Relaxed structures from a DFT study of C on Li's site in LiNbO3 (R3c)

They can include metastable forms and reference structures, such as a clean host or a free molecule. Learned potentials proposed many of the starting structures, and made any amorphous part.

A periodic cell (CLi15Nb16O48, charge +3), relaxed in r2SCAN:
80
Lattice="-5.1376 -8.8986 0 -10.2753 0 0 -5.1376 -2.9662 -9.2559" pbc="T T T"
Nb -12.866 -10.437 -8.477
Nb -18.013 -10.327 -8.481
Nb -15.348 -5.92 -8.478
Nb -10.272 -5.93 -8.539
O -12.136 -8.87 -7.709
O -9.263 -7.282 -7.673
O -11.954 -6.142 -7.681
O -6.806 -6.074 -7.723
O -9.612 -4.385 -7.67
O -11.881 -2.851 -7.712
O -14.529 -10.555 -7.641
O -17.281 -8.835 -7.64
O -14.425 -7.305 -7.638
O -9.346 -10.521 -7.528
O -14.701 -4.44 -7.526
O -6.771 -2.84 -7.517
Li -10.282 -8.881 -6.955
Li -12.819 -4.451 -6.957
Li -15.408 -8.897 -6.909
Li -7.718 -4.468 -6.949
Nb -12.846 -7.401 -6.245
Nb -7.712 -7.42 -6.247
Nb -10.269 -2.96 -6.247
Nb -5.137 -2.965 -6.191
O -16.115 -10.323 -5.389
O -13.835 -8.791 -5.396
O -16.299 -7.581 -5.386
O -10.966 -10.331 -5.265
O -8.704 -8.718 -5.315
O -11.154 -7.592 -5.34
O -13.477 -5.899 -5.31
O -8.39 -5.856 -5.347
O -11.275 -4.345 -5.346
O -6.111 -4.334 -5.26
O -8.648 -3.178 -5.308
O -13.743 -3.129 -5.253
Li -7.716 -10.312 -4.727
Li -15.353 -5.952 -4.725
Li -7.755 -1.517 -4.726
Li -10.27 -5.928 -4.584
Nb -15.406 -8.893 -3.982
Nb -10.383 -8.824 -3.943
Nb -7.712 -4.57 -3.944
Nb -12.719 -4.385 -3.945
O -6.817 -9.073 -3.089
O -14.718 -7.357 -3.08
O -9.288 -1.373 -3.089
O -9.64 -7.361 -3.007
O -11.827 -5.765 -3.005
O -9.354 -4.68 -3.011
O -4.206 -4.624 -2.999
O -7.032 -2.933 -3.003
O -4.165 -1.333 -3
O -11.999 -9.028 -2.948
O -6.732 -5.867 -2.94
O -12.091 -2.894 -2.938
Li -7.795 -7.426 -2.376
Li -12.805 -7.328 -2.371
Li -10.209 -3.038 -2.373
Li -5.133 -2.965 -2.337
Nb -4.999 -5.827 -1.746
Nb -7.693 -1.646 -1.746
Nb -2.721 -1.409 -1.747
Nb -10.276 -5.929 -1.536
C -15.414 -8.898 -0.68
O -14.114 -8.917 -0.697
O -8.357 -8.812 -0.719
O -5.769 -7.766 -0.693
O -11.343 -7.304 -0.73
O -8.562 -6.172 -0.72
O -13.729 -6.148 -0.712
O -5.787 -4.454 -0.72
O -10.927 -4.324 -0.725
O -8.745 -2.832 -0.727
O -3.537 -2.782 -0.73
O -6.107 -1.663 -0.715
O -10.941 -1.111 -0.694
Li -10.354 -8.894 -0.008
Li -7.668 -4.515 -0.009
Li -2.529 -4.375 -0.009

A periodic cell (CLi15Nb16O48, charge +1), relaxed in r2SCAN:
80
Lattice="-5.1376 -8.8986 0 -10.2753 0 0 -5.1376 -2.9662 -9.2559" pbc="T T T"
Nb -18.017 -10.443 -8.597
Nb -12.77 -10.378 -8.591
Nb -15.441 -5.871 -8.592
Nb -10.273 -5.93 -8.56
O -9.49 -10.782 -7.724
O -14.431 -10.615 -7.691
O -17.392 -8.89 -7.691
O -12.146 -8.833 -7.699
O -9.308 -7.32 -7.701
O -14.417 -7.192 -7.685
O -11.96 -6.081 -7.702
O -6.826 -6.109 -7.701
O -9.554 -4.4 -7.701
O -14.863 -4.186 -7.717
O -11.845 -2.86 -7.705
O -6.465 -2.831 -7.729
C -5.138 -2.967 -7.281
Li -15.412 -8.903 -6.985
Li -10.289 -9.034 -6.906
Li -12.942 -4.362 -6.903
Li -7.586 -4.4 -6.912
Nb -12.837 -7.383 -6.278
Nb -7.736 -7.426 -6.283
Nb -10.254 -2.988 -6.278
O -16.05 -10.329 -5.411
O -11.082 -10.189 -5.356
O -8.732 -8.773 -5.393
O -13.856 -8.735 -5.41
O -16.338 -7.633 -5.403
O -13.508 -5.853 -5.382
O -6.187 -4.495 -5.357
O -11.227 -4.354 -5.357
O -8.589 -3.174 -5.387
O -13.561 -3.112 -5.36
O -11.17 -7.545 -5.347
O -8.433 -5.9 -5.35
Nb -5.14 -2.96 -4.962
Li -12.936 -10.351 -4.71
Li -17.912 -10.321 -4.706
Li -15.401 -6.027 -4.699
Li -10.28 -5.933 -4.634
Nb -15.411 -8.897 -3.968
Nb -10.307 -8.809 -3.951
Nb -12.747 -4.457 -3.947
Nb -7.77 -4.527 -3.949
O -4.322 -4.451 -3.28
O -6.837 -2.929 -3.27
O -4.257 -1.516 -3.277
O -6.84 -9.118 -3.126
O -14.747 -7.314 -3.126
O -9.235 -1.367 -3.125
O -11.943 -9.016 -3.034
O -9.566 -7.343 -3.004
O -11.847 -5.835 -3.003
O -6.765 -5.837 -3.04
O -9.403 -4.607 -2.997
O -12.11 -2.941 -3.034
Li -7.685 -7.455 -2.319
Li -12.879 -7.414 -2.315
Li -10.254 -2.929 -2.309
Li -5.137 -2.966 -2.1
Nb -5.168 -5.938 -1.663
Nb -7.692 -1.456 -1.668
Nb -2.548 -1.503 -1.658
Nb -10.275 -5.931 -1.565
O -8.361 -8.852 -0.771
O -13.444 -8.844 -0.8
O -6.166 -7.226 -0.802
O -13.765 -6.135 -0.767
O -5.81 -4.37 -0.786
O -8.703 -2.801 -0.76
O -3.584 -2.85 -0.786
O -11.212 -1.725 -0.792
O -6.015 -1.685 -0.784
O -11.266 -7.286 -0.677
O -8.605 -6.12 -0.671
O -10.945 -4.393 -0.671
Li -2.599 -4.469 -0.018
Li -7.704 -4.407 -0.02
Li -5.105 -0.015 -0.017

A periodic cell (CLi15Nb16O48, charge +2, atomic moments summing to 0.9 μB), relaxed in r2SCAN:
80
Lattice="-5.1376 -8.8986 0 -10.2753 0 0 -5.1376 -2.9662 -9.2559" pbc="T T T"
Nb -10.269 -5.929 -8.561
Nb -12.872 -10.435 -8.484
Nb -18.003 -10.323 -8.491
Nb -15.326 -5.941 -8.506
O -12.134 -8.87 -7.714
O -9.258 -7.285 -7.683
O -11.948 -6.137 -7.672
O -6.807 -6.083 -7.715
O -9.61 -4.378 -7.667
O -11.885 -2.856 -7.713
O -14.532 -10.551 -7.638
O -17.279 -8.845 -7.635
O -14.42 -7.32 -7.631
O -9.349 -10.514 -7.538
O -14.711 -4.453 -7.511
O -6.776 -2.841 -7.524
Li -10.277 -8.871 -6.958
Li -12.817 -4.459 -6.958
Li -15.409 -8.901 -6.902
Li -7.718 -4.473 -6.949
Nb -7.704 -7.383 -6.262
Nb -12.842 -7.399 -6.248
Nb -10.269 -2.976 -6.243
Nb -5.124 -2.968 -6.212
O -16.116 -10.328 -5.392
O -13.818 -8.798 -5.384
O -16.293 -7.582 -5.384
O -11.148 -7.586 -5.356
O -10.965 -10.337 -5.28
O -8.699 -8.704 -5.316
O -13.483 -5.899 -5.31
O -8.395 -5.853 -5.339
O -11.276 -4.347 -5.343
O -8.648 -3.17 -5.305
O -13.733 -3.125 -5.26
O -6.111 -4.315 -5.246
Li -7.715 -10.303 -4.733
Li -15.359 -5.946 -4.729
Li -7.74 -1.522 -4.704
Li -10.266 -5.932 -4.577
Nb -15.403 -8.893 -3.993
Nb -10.352 -8.837 -3.975
Nb -7.694 -4.549 -3.932
Nb -12.735 -4.382 -3.936
O -6.804 -9.078 -3.076
O -14.715 -7.361 -3.074
O -9.297 -1.374 -3.079
O -11.985 -9.06 -2.978
O -9.644 -7.361 -2.994
O -11.839 -5.769 -3.011
O -9.369 -4.68 -3.004
O -4.211 -4.612 -2.999
O -7.06 -2.954 -2.968
O -4.168 -1.344 -3.005
O -6.725 -5.877 -2.942
O -12.086 -2.9 -2.936
Li -7.795 -7.429 -2.384
Li -12.794 -7.349 -2.384
Li -10.203 -3.039 -2.362
Li -5.153 -2.958 -2.327
Nb -5.008 -5.839 -1.746
Nb -7.7 -1.586 -1.732
Nb -2.72 -1.406 -1.746
Nb -10.265 -5.931 -1.56
C -15.428 -8.894 -0.682
O -14.127 -8.914 -0.693
O -8.368 -8.798 -0.725
O -5.778 -7.754 -0.694
O -11.347 -7.306 -0.733
O -13.726 -6.151 -0.72
O -8.56 -6.165 -0.718
O -5.788 -4.455 -0.71
O -10.941 -4.341 -0.719
O -8.772 -2.826 -0.706
O -3.53 -2.794 -0.715
O -6.097 -1.663 -0.707
O -10.959 -1.102 -0.693
Li -10.357 -8.896 -0.01
Li -7.667 -4.502 -0.013
Li -2.533 -4.375 -0.002

A periodic cell (CLi15Nb16O48, charge +2, atomic moments summing to 0.9 μB), relaxed in r2SCAN:
80
Lattice="-5.1376 -8.8986 0 -10.2753 0 0 -5.1376 -2.9662 -9.2559" pbc="T T T"
Nb -17.87 -10.464 -8.711
Nb -12.848 -10.255 -8.678
Nb -15.499 -5.998 -8.699
Nb -10.279 -5.923 -8.501
C -5.148 -2.962 -7.881
O -6.445 -2.889 -7.862
O -9.575 -10.782 -7.842
O -14.845 -4.117 -7.846
O -14.416 -10.624 -7.68
O -12.147 -8.847 -7.655
O -9.333 -7.32 -7.653
O -14.415 -7.189 -7.682
O -11.976 -6.071 -7.662
O -6.82 -6.108 -7.651
O -9.542 -4.396 -7.655
O -11.851 -2.865 -7.657
O -17.443 -8.895 -7.646
Li -10.273 -9.067 -6.931
Li -15.425 -8.908 -6.926
Li -7.548 -4.392 -6.94
Li -12.994 -4.336 -6.923
Nb -7.695 -7.457 -6.319
Nb -12.87 -7.369 -6.263
Nb -10.234 -2.974 -6.26
O -16.05 -10.33 -5.403
O -11.005 -10.295 -5.351
O -13.861 -8.736 -5.402
O -16.325 -7.647 -5.387
O -13.531 -5.848 -5.35
O -6.13 -4.396 -5.351
O -8.573 -3.151 -5.357
O -8.744 -8.766 -5.339
O -11.19 -7.565 -5.326
O -8.422 -5.891 -5.327
O -11.246 -4.337 -5.328
O -13.69 -3.127 -5.319
Li -17.913 -10.325 -4.736
Li -12.92 -10.325 -4.706
Li -15.42 -6.031 -4.704
Li -10.282 -5.938 -4.739
Nb -5.161 -2.966 -4.612
Nb -10.28 -8.785 -3.967
Nb -7.796 -4.574 -3.984
Nb -15.415 -8.896 -3.941
Nb -12.735 -4.464 -3.938
O -4.305 -4.435 -3.167
O -6.804 -2.953 -3.176
O -4.286 -1.517 -3.169
O -6.844 -9.135 -3.12
O -11.939 -9.05 -3.068
O -14.755 -7.313 -3.112
O -9.228 -1.366 -3.124
O -9.546 -7.346 -2.979
O -11.857 -5.862 -2.993
O -6.737 -5.82 -3.046
O -9.411 -4.571 -2.986
O -12.133 -2.938 -3.036
Li -12.92 -7.458 -2.395
Li -7.638 -7.474 -2.371
Li -10.249 -2.872 -2.364
Li -5.136 -2.974 -1.938
Nb -10.261 -5.915 -1.665
Nb -7.665 -1.485 -1.683
Nb -5.154 -5.924 -1.64
Nb -2.576 -1.495 -1.64
O -13.421 -8.841 -0.825
O -8.368 -8.832 -0.776
O -6.169 -7.236 -0.802
O -13.746 -6.141 -0.773
O -8.716 -2.804 -0.77
O -11.213 -1.725 -0.8
O -8.577 -6.055 -0.689
O -11.015 -4.412 -0.671
O -5.798 -4.383 -0.724
O -3.581 -2.835 -0.725
O -6.023 -1.689 -0.727
O -11.173 -7.267 -0.598
Li -2.665 -4.486 -0.013
Li -7.683 -4.334 -0.026
Li -5.055 -0.062 -0.007

A periodic cell (CLi15Nb16O48, charge +3), relaxed in HSE06:
80
Lattice="-5.1376 -8.8986 0 -10.2753 0 0 -5.1376 -2.9662 -9.2559" pbc="T T T"
Nb -12.865 -10.456 -8.464
Nb -18.028 -10.317 -8.467
Nb -15.334 -5.913 -8.463
Nb -10.271 -5.928 -8.53
O -12.185 -8.902 -7.707
O -9.25 -7.22 -7.665
O -11.905 -6.184 -7.671
O -6.753 -6.104 -7.718
O -9.671 -4.404 -7.661
O -11.882 -2.792 -7.708
O -14.493 -10.596 -7.631
O -17.334 -8.846 -7.629
O -14.407 -7.256 -7.629
O -9.312 -10.545 -7.508
O -14.737 -4.46 -7.505
O -6.766 -2.799 -7.501
Li -10.286 -8.879 -6.979
Li -7.716 -4.472 -6.974
Li -12.814 -4.447 -6.982
Li -15.407 -8.897 -6.934
Nb -12.858 -7.399 -6.236
Nb -7.709 -7.428 -6.237
Nb -10.261 -2.953 -6.237
Nb -5.137 -2.963 -6.16
O -16.065 -10.338 -5.386
O -13.847 -8.742 -5.391
O -16.337 -7.616 -5.38
O -10.916 -10.348 -5.253
O -8.708 -8.669 -5.318
O -11.197 -7.638 -5.329
O -13.434 -5.921 -5.315
O -8.331 -5.87 -5.337
O -11.295 -4.286 -5.336
O -8.691 -3.204 -5.31
O -6.123 -4.28 -5.249
O -13.783 -3.164 -5.241
Li -12.893 -10.418 -4.764
Li -7.716 -10.31 -4.763
Li -15.352 -5.949 -4.763
Li -10.271 -5.928 -4.614
Nb -15.407 -8.892 -3.971
Nb -10.395 -8.816 -3.942
Nb -7.711 -4.586 -3.943
Nb -12.708 -4.377 -3.943
O -6.783 -9.104 -3.093
O -14.761 -7.373 -3.087
O -9.279 -1.327 -3.092
O -9.688 -7.378 -3.009
O -11.818 -5.713 -3.008
O -9.313 -4.712 -3.011
O -4.172 -4.663 -2.988
O -7.083 -2.947 -2.99
O -4.15 -1.285 -2.989
O -11.954 -9.066 -2.948
O -6.721 -5.814 -2.943
O -12.144 -2.913 -2.941
Li -7.796 -7.414 -2.405
Li -12.793 -7.332 -2.399
Li -10.22 -3.044 -2.399
Li -5.132 -2.964 -2.365
Nb -4.97 -5.827 -1.749
Nb -7.704 -1.67 -1.749
Nb -2.737 -1.386 -1.749
Nb -10.277 -5.929 -1.524
C -15.414 -8.899 -0.685
O -14.121 -8.924 -0.698
O -8.324 -8.822 -0.718
O -5.764 -7.768 -0.693
O -11.351 -7.246 -0.719
O -13.756 -6.174 -0.709
O -8.607 -6.207 -0.71
O -5.731 -4.484 -0.716
O -10.874 -4.348 -0.717
O -8.753 -2.797 -0.723
O -3.538 -2.719 -0.723
O -6.163 -1.696 -0.71
O -10.944 -1.107 -0.692
Li -10.381 -8.89 -0.021
Li -7.654 -4.539 -0.021
Li -12.787 -4.355 -0.023

A periodic cell (CLi15Nb16O48, charge +1), relaxed in HSE06:
80
Lattice="-5.1376 -8.8986 0 -10.2753 0 0 -5.1376 -2.9662 -9.2559" pbc="T T T"
Nb -18.009 -10.44 -8.596
Nb -12.776 -10.374 -8.591
Nb -15.445 -5.876 -8.59
Nb -10.272 -5.929 -8.561
O -9.458 -10.817 -7.744
O -14.382 -10.665 -7.686
O -17.456 -8.908 -7.685
O -12.199 -8.861 -7.692
O -9.288 -7.253 -7.693
O -14.399 -7.126 -7.681
O -11.911 -6.132 -7.695
O -6.775 -6.142 -7.695
O -9.621 -4.418 -7.693
O -14.908 -4.196 -7.74
O -11.843 -2.799 -7.695
O -6.451 -2.786 -7.747
C -5.136 -2.965 -7.301
Li -15.411 -8.903 -6.999
Li -10.297 -9.034 -6.921
Li -12.94 -4.354 -6.92
Li -7.578 -4.407 -6.925
Nb -12.837 -7.371 -6.266
Nb -7.745 -7.427 -6.268
Nb -10.245 -2.993 -6.267
O -15.995 -10.349 -5.408
O -13.865 -8.679 -5.407
O -8.748 -8.724 -5.388
O -16.383 -7.667 -5.399
O -13.457 -5.865 -5.38
O -8.626 -3.211 -5.379
O -11.05 -10.209 -5.339
O -11.212 -7.58 -5.336
O -8.382 -5.917 -5.34
O -6.187 -4.462 -5.339
O -11.238 -4.301 -5.345
O -13.591 -3.127 -5.341
Nb -5.139 -2.966 -4.975
Li -17.903 -10.311 -4.726
Li -12.945 -10.348 -4.728
Li -15.394 -6.033 -4.718
Li -10.278 -5.933 -4.661
Nb -15.41 -8.896 -3.962
Nb -10.316 -8.819 -3.933
Nb -7.751 -4.525 -3.932
Nb -12.756 -4.445 -3.931
O -4.283 -4.483 -3.274
O -6.88 -2.946 -3.266
O -4.252 -1.471 -3.277
O -6.794 -9.155 -3.119
O -14.8 -7.336 -3.118
O -9.229 -1.309 -3.116
O -11.913 -9.048 -3.029
O -9.618 -7.368 -2.994
O -11.842 -5.779 -2.994
O -6.757 -5.794 -3.03
O -9.357 -4.645 -2.991
O -12.15 -2.955 -3.028
Li -7.691 -7.457 -2.344
Li -12.88 -7.409 -2.343
Li -10.247 -2.934 -2.338
Li -5.136 -2.967 -2.117
Nb -5.17 -5.937 -1.653
Nb -7.692 -1.452 -1.656
Nb -10.276 -5.932 -1.563
Nb -2.549 -1.505 -1.65
O -13.375 -8.854 -0.799
O -8.312 -8.872 -0.777
O -6.195 -7.159 -0.8
O -13.807 -6.168 -0.769
O -5.759 -4.388 -0.782
O -8.714 -2.753 -0.768
O -3.597 -2.797 -0.784
O -11.259 -1.785 -0.79
O -6.057 -1.72 -0.778
O -11.281 -7.226 -0.667
O -8.652 -6.16 -0.662
O -10.888 -4.413 -0.665
Li -2.598 -4.469 -0.042
Li -7.705 -4.407 -0.044
Li -5.103 -0.013 -0.042

A periodic cell (CLi15Nb16O48, charge +2, net moment 1 μB), relaxed in HSE06:
80
Lattice="-5.1376 -8.8986 0 -10.2753 0 0 -5.1376 -2.9662 -9.2559" pbc="T T T"
Nb -12.861 -10.451 -8.47
Nb -18.022 -10.309 -8.475
Nb -15.288 -5.937 -8.484
Nb -10.28 -5.927 -8.536
O -12.177 -8.909 -7.706
O -9.253 -7.219 -7.682
O -11.911 -6.176 -7.67
O -6.762 -6.125 -7.733
O -9.668 -4.407 -7.652
O -11.882 -2.796 -7.709
O -14.494 -10.595 -7.633
O -17.322 -8.856 -7.637
O -14.399 -7.29 -7.607
O -9.306 -10.551 -7.513
O -14.735 -4.478 -7.497
O -6.77 -2.807 -7.511
Li -10.26 -8.877 -6.982
Li -7.704 -4.49 -6.969
Li -12.81 -4.444 -6.973
Li -15.413 -8.899 -6.919
Nb -12.856 -7.405 -6.231
Nb -7.69 -7.369 -6.248
Nb -10.249 -2.951 -6.238
Nb -5.13 -2.974 -6.178
O -16.063 -10.335 -5.387
O -13.828 -8.749 -5.37
O -8.693 -8.664 -5.355
O -16.322 -7.613 -5.38
O -11.176 -7.623 -5.359
O -10.901 -10.358 -5.287
O -13.433 -5.927 -5.312
O -8.323 -5.865 -5.344
O -11.289 -4.282 -5.336
O -6.123 -4.281 -5.251
O -8.689 -3.194 -5.302
O -13.774 -3.171 -5.245
Li -7.719 -10.292 -4.792
Li -15.362 -5.95 -4.767
Li -7.716 -1.512 -4.68
Li -10.23 -5.915 -4.609
Nb -15.403 -8.897 -3.963
Nb -10.361 -8.811 -3.988
Nb -7.684 -4.509 -3.889
Nb -12.698 -4.369 -3.938
O -6.785 -9.097 -3.096
O -14.752 -7.376 -3.077
O -9.295 -1.325 -3.077
O -11.919 -9.098 -3.041
O -9.671 -7.381 -3.016
O -11.832 -5.731 -3.022
O -9.328 -4.733 -3.014
O -4.171 -4.642 -2.989
O -7.106 -2.978 -2.97
O -4.135 -1.293 -3.009
O -6.707 -5.821 -2.94
O -12.125 -2.922 -2.929
Li -12.778 -7.369 -2.43
Li -7.787 -7.402 -2.425
Li -10.174 -3.057 -2.35
Li -5.179 -2.928 -2.365
Nb -4.975 -5.813 -1.76
Nb -7.724 -1.547 -1.68
Nb -2.743 -1.385 -1.747
Nb -10.284 -5.949 -1.543
C -15.464 -8.884 -0.667
O -14.178 -8.91 -0.661
O -8.353 -8.825 -0.72
O -5.811 -7.746 -0.684
O -11.37 -7.283 -0.748
O -13.769 -6.173 -0.706
O -8.616 -6.211 -0.706
O -5.738 -4.477 -0.715
O -10.911 -4.409 -0.706
O -8.848 -2.835 -0.693
O -3.536 -2.722 -0.724
O -6.141 -1.685 -0.698
O -10.998 -1.088 -0.688
Li -7.688 -4.501 -0.07
Li -10.384 -8.897 -0.02
Li -2.517 -4.347 -0.004

A periodic cell (CLi15Nb16O48, charge +2, net moment 1 μB), relaxed in HSE06:
80
Lattice="-5.1376 -8.8986 0 -10.2753 0 0 -5.1376 -2.9662 -9.2559" pbc="T T T"
Nb -17.835 -10.444 -8.717
Nb -12.863 -10.249 -8.684
Nb -15.517 -6.033 -8.707
Nb -10.279 -5.927 -8.5
O -9.562 -10.812 -7.878
O -14.882 -4.123 -7.884
C -5.149 -2.963 -7.913
O -6.432 -2.861 -7.896
O -14.369 -10.679 -7.678
O -12.204 -8.879 -7.65
O -14.391 -7.122 -7.681
O -11.928 -6.127 -7.653
O -17.507 -8.9 -7.633
O -9.311 -7.252 -7.637
O -6.775 -6.144 -7.637
O -9.62 -4.41 -7.645
O -11.858 -2.798 -7.64
Li -7.528 -4.399 -6.951
Li -10.288 -9.083 -6.944
Li -15.418 -8.908 -6.927
Li -13.005 -4.314 -6.937
Nb -7.713 -7.469 -6.295
Nb -12.868 -7.358 -6.254
Nb -10.226 -2.98 -6.249
O -15.995 -10.346 -5.4
O -13.875 -8.679 -5.4
O -16.373 -7.682 -5.38
O -8.611 -3.189 -5.354
O -10.974 -10.32 -5.311
O -8.759 -8.717 -5.335
O -11.227 -7.605 -5.317
O -13.478 -5.862 -5.343
O -8.356 -5.9 -5.327
O -6.123 -4.355 -5.31
O -11.26 -4.286 -5.321
O -13.716 -3.141 -5.278
Li -17.906 -10.312 -4.758
Li -10.27 -5.939 -4.799
Li -12.928 -10.324 -4.727
Li -15.412 -6.038 -4.726
Nb -5.155 -2.964 -4.571
Nb -10.306 -8.799 -3.957
Nb -7.766 -4.576 -3.976
Nb -15.412 -8.898 -3.938
Nb -12.734 -4.44 -3.935
O -4.282 -4.435 -3.176
O -6.804 -2.968 -3.187
O -4.294 -1.502 -3.183
O -6.801 -9.174 -3.117
O -11.912 -9.071 -3.051
O -14.807 -7.33 -3.111
O -9.213 -1.313 -3.12
O -9.59 -7.399 -2.968
O -11.852 -5.803 -2.981
O -6.737 -5.784 -3.034
O -9.359 -4.603 -3.007
O -12.162 -2.961 -3.021
Li -12.932 -7.45 -2.426
Li -7.633 -7.488 -2.395
Li -10.232 -2.871 -2.388
Li -5.136 -2.974 -1.919
Nb -10.245 -5.911 -1.712
Nb -7.672 -1.471 -1.66
Nb -5.16 -5.928 -1.628
Nb -2.57 -1.498 -1.628
O -8.33 -8.857 -0.788
O -13.36 -8.846 -0.816
O -6.188 -7.175 -0.801
O -13.79 -6.166 -0.777
O -8.719 -2.762 -0.791
O -11.26 -1.762 -0.794
O -8.62 -6.11 -0.677
O -5.754 -4.399 -0.72
O -3.597 -2.786 -0.719
O -6.066 -1.721 -0.721
O -11.217 -7.203 -0.558
O -10.96 -4.399 -0.646
Li -7.686 -4.331 -0.054
Li -2.672 -4.484 -0.034
Li -5.052 -0.063 -0.025

A periodic cell (CLi15Nb16O48, charge +3), relaxed in DD-RSH-CAM:
80
Lattice="-5.1376 -8.8986 0 -10.2753 0 0 -5.1376 -2.9662 -9.2559" pbc="T T T"
Nb -12.868 -10.468 -8.462
Nb -18.037 -10.309 -8.462
Nb -15.321 -5.911 -8.461
Nb -10.273 -5.929 -8.541
O -12.205 -8.913 -7.713
O -9.239 -7.193 -7.663
O -11.887 -6.206 -7.669
O -6.733 -6.114 -7.722
O -9.7 -4.408 -7.661
O -11.882 -2.77 -7.713
O -14.486 -10.618 -7.622
O -17.356 -8.84 -7.621
O -14.391 -7.239 -7.621
O -9.302 -10.551 -7.499
O -14.749 -4.465 -7.495
O -6.765 -2.788 -7.491
Li -10.289 -8.879 -6.987
Li -7.714 -4.473 -6.982
Li -12.813 -4.444 -6.991
Li -15.406 -8.896 -6.935
Nb -12.852 -7.402 -6.236
Nb -7.708 -7.421 -6.235
Nb -10.268 -2.956 -6.235
Nb -5.135 -2.962 -6.162
O -16.047 -10.341 -5.386
O -13.852 -8.723 -5.39
O -16.349 -7.629 -5.38
O -8.712 -8.648 -5.316
O -11.207 -7.661 -5.321
O -13.414 -5.927 -5.313
O -8.307 -5.867 -5.328
O -11.31 -4.266 -5.328
O -8.705 -3.219 -5.309
O -10.896 -10.353 -5.243
O -6.129 -4.259 -5.239
O -13.797 -3.179 -5.231
Li -12.897 -10.42 -4.776
Li -17.992 -10.306 -4.776
Li -15.348 -5.95 -4.775
Li -10.271 -5.927 -4.614
Nb -15.408 -8.893 -3.971
Nb -10.398 -8.815 -3.936
Nb -7.711 -4.589 -3.933
Nb -12.705 -4.374 -3.936
O -6.771 -9.118 -3.094
O -14.78 -7.376 -3.089
O -9.272 -1.309 -3.094
O -9.707 -7.382 -3.01
O -11.812 -5.696 -3.008
O -9.302 -4.725 -3.011
O -4.157 -4.68 -2.981
O -7.106 -2.95 -2.983
O -4.142 -1.263 -2.982
O -11.94 -9.081 -2.944
O -6.715 -5.795 -2.94
O -12.164 -2.917 -2.938
Li -7.801 -7.406 -2.416
Li -12.784 -7.331 -2.41
Li -10.225 -3.051 -2.41
Li -5.132 -2.964 -2.374
Nb -4.963 -5.835 -1.75
Nb -7.715 -1.675 -1.75
Nb -2.734 -1.375 -1.751
Nb -10.275 -5.929 -1.524
C -15.414 -8.899 -0.688
O -14.126 -8.928 -0.698
O -8.307 -8.825 -0.723
O -5.757 -7.771 -0.693
O -11.353 -7.223 -0.718
O -13.766 -6.188 -0.715
O -8.625 -6.22 -0.71
O -5.706 -4.497 -0.72
O -10.853 -4.358 -0.716
O -8.76 -2.781 -0.729
O -3.539 -2.691 -0.727
O -6.186 -1.71 -0.715
O -10.945 -1.101 -0.692
Li -10.4 -8.889 -0.026
Li -7.645 -4.557 -0.025
Li -12.776 -4.339 -0.026

A periodic cell (CLi15Nb16O48, charge +1), relaxed in DD-RSH-CAM:
80
Lattice="-5.1376 -8.8986 0 -10.2753 0 0 -5.1376 -2.9662 -9.2559" pbc="T T T"
Nb -18.008 -10.44 -8.601
Nb -12.774 -10.374 -8.596
Nb -15.446 -5.875 -8.596
Nb -10.272 -5.929 -8.574
O -9.456 -10.83 -7.753
O -14.92 -4.191 -7.751
O -6.44 -2.778 -7.755
O -14.362 -10.7 -7.69
O -17.494 -8.908 -7.69
O -12.22 -8.882 -7.682
O -9.259 -7.215 -7.702
O -14.38 -7.091 -7.685
O -11.892 -6.176 -7.703
O -6.746 -6.147 -7.685
O -9.668 -4.412 -7.7
O -11.853 -2.771 -7.683
C -5.135 -2.965 -7.31
Li -15.41 -8.901 -6.964
Li -10.318 -9.044 -6.898
Li -7.556 -4.418 -6.899
Li -12.942 -4.33 -6.897
Nb -12.833 -7.361 -6.267
Nb -7.757 -7.429 -6.268
Nb -10.238 -3 -6.268
O -15.97 -10.352 -5.417
O -13.876 -8.654 -5.416
O -8.761 -8.705 -5.393
O -16.398 -7.688 -5.409
O -13.433 -5.861 -5.386
O -8.634 -3.232 -5.384
O -11.051 -10.217 -5.324
O -11.221 -7.595 -5.336
O -8.363 -5.917 -5.342
O -6.18 -4.457 -5.319
O -11.244 -4.284 -5.343
O -13.597 -3.123 -5.322
Nb -5.138 -2.964 -4.997
Li -17.897 -10.307 -4.728
Li -12.949 -10.343 -4.729
Li -15.393 -6.038 -4.721
Li -10.277 -5.933 -4.68
Nb -15.412 -8.896 -3.973
Nb -10.323 -8.825 -3.931
Nb -7.745 -4.526 -3.928
Nb -12.756 -4.442 -3.928
O -4.271 -4.491 -3.276
O -6.893 -2.953 -3.269
O -4.252 -1.459 -3.281
O -6.778 -9.179 -3.128
O -14.83 -7.339 -3.126
O -9.218 -1.282 -3.124
O -11.904 -9.053 -3.029
O -9.637 -7.379 -2.989
O -11.842 -5.761 -2.987
O -6.761 -5.784 -3.026
O -9.342 -4.659 -2.987
O -12.158 -2.963 -3.025
Li -7.693 -7.462 -2.337
Li -12.886 -7.406 -2.338
Li -10.241 -2.932 -2.335
Li -5.136 -2.968 -2.103
Nb -5.175 -5.94 -1.657
Nb -2.543 -1.508 -1.655
Nb -7.693 -1.446 -1.659
Nb -10.275 -5.931 -1.568
O -13.348 -8.85 -0.799
O -8.285 -8.88 -0.785
O -6.212 -7.137 -0.799
O -13.827 -6.187 -0.777
O -5.737 -4.392 -0.786
O -3.606 -2.775 -0.788
O -8.72 -2.728 -0.778
O -11.269 -1.812 -0.792
O -6.072 -1.736 -0.781
O -11.292 -7.201 -0.658
O -8.671 -6.183 -0.654
O -10.86 -4.419 -0.656
Li -2.601 -4.473 -0.035
Li -7.709 -4.402 -0.038
Li -5.095 -0.012 -0.036
